Relaxed structures: GdZnSn2

Films of GdZnSn2 with (101) faces were cut to different thicknesses. Each has the bulk's composition, and bare surfaces. The in-plane lattice was held at the bulk's, and all atoms relaxed.

The (101) surface of GdZnSn2 (P4/nmm), 11.9 Å film, spin-polarized, relaxed in PBEsol:
24
Lattice="10.5987 0 0 0 4.3292 0 0 0 24.3218" pbc="T T F"
Sn 8.679 0 6.511
Sn 4.424 0 7.31
Zn 9.801 2.165 7.422
Gd 1.285 0 8.081
Gd 6.734 2.165 8.14
Sn 3.546 2.165 9.094
Zn 8.911 0 9.26
Sn 0.106 2.165 10.021
Sn 6.42 0 10.431
Zn 8.045 2.165 11.081
Sn 2.669 0 11.178
Gd 4.9 2.165 12.145
Gd 10.108 0 12.177
Sn 1.741 2.165 13.144
Zn 6.963 0 13.24
Sn 8.588 2.165 13.891
Sn 4.304 0 14.301
Zn 6.098 2.165 15.062
Sn 0.864 0 15.228
Gd 8.275 0 16.182
Gd 3.125 2.165 16.241
Zn 5.207 0 16.9
Sn 10.584 2.165 17.011
Sn 6.33 2.165 17.811
